Crystal record: Tl2VSCl5 (I4mm)

Tl2VSCl5 was modelled from Tl2TaSCl5 (I4mm) by replacing Ta by V.

HSE06: hybrid DFT (VASP), gave the structure
r2SCAN: meta-GGA DFT (VASP), relaxed for itself
PET-MAD-S 1.6: machine-learned potential, relaxed for itself

Computing times, on virtual CPUs of a shared Intel Xeon server
Method | k-points | One run
HSE06 (VASP) | 3×3×3 | not given
r2SCAN (VASP) | 6×6×6 | not given
LAK (VASP) | 6×6×6 | not given
rMS-RPBEl (VASP) | 6×6×6 | not given
DD-RSH-CAM (VASP) | 3×3×3 | not given
PET-MAD-S 1.6 | n/a | under 1 s on 1 CPU
PBEsol+DMFT (w2dynamics) | 6×6×6 | 19 min on 8 CPUs
One run is the wall time to compute the 9-atom cell from scratch, at fixed geometry with those k-points, plus any analysis of its bands, orbitals and charges, which differs between methods. One run of DD-RSH-CAM (VASP) leaves out the run for its permittivity. Semilocal runs correct the energies, forces and stresses of HSE06 (VASP) for a coarse k-mesh, and a single run's time leaves them out. DMFT's k-points and times are for primitive cells, which can have fewer atoms, and one run covers its bands and all the iterations of its loop.

A machine-learned potential finds that this structure, once disturbed, distorts and gains at least 7 meV per atom. Spin-orbit coupling is left out of the properties listed below, though the crystal holds Tl. The formation energy's elemental references include the S8 molecule. The HSE06 k-mesh is coarse, which can put its gap about 0.05 eV off.

The crystal is tetragonal (I4mm). Its primitive cell in fractional coordinates:
a, b, c = 7.028, 7.028, 7.028 Å; α, β, γ = 121.31°, 121.31°, 87.75°
S 0.0361 0.0361 0
Cl 0.4888 0.4888 0
Cl 0.4963 0.4963 0.4683
Cl 0.4963 0.028 0
Cl 0.028 0.028 0.5317
Cl 0.028 0.4963 0
V 0.2366 0.2366 0
Tl 0.5076 0.0076 0.5
Tl 0.0076 0.5076 0.5

Property | HSE06 | r2SCAN | PET-MAD-S 1.6
Band gap (eV) | 1.99 | 0.89 | n/a
Formation energy (eV/atom) | −1.029 | −1.168 | −1.196
Volume per atom (Å³) | 26.71 | 25.45 | 25.41
Bulk modulus (GPa) | n/a | n/a | 22
Harmonic-mean electron mass (m_e) | 1.906 | 1.788 | n/a
Harmonic-mean hole mass (m_e) | 0.77 | 0.74 | n/a

In HSE06 the gap is indirect; the conduction edge is mainly V d. Local-orbital BLYP in the program SIESTA disagrees on the harmonic-mean hole mass, giving 2.26 m_e. LAK in the program VASP disagrees on the harmonic-mean hole mass, giving 1.94 m_e. Dynamical mean-field theory (PBEsol+DMFT in w2dynamics; U = 5.8 eV and J = 0.64 eV on V d; a static U of 4 eV on Cl p and 3 eV on S p) describes the paramagnet at 600 K. Such results depend on U and J, and a gap is typically 0.6 eV off. The paramagnet is an insulator, whose states are 6% V d just below the gap and 79% just above. It has a gap of about 0.8 eV and no large unscreened d moment.

At 0 K, PET-MAD-S 1.6 finds no imaginary vibration in a supercell of 72 atoms.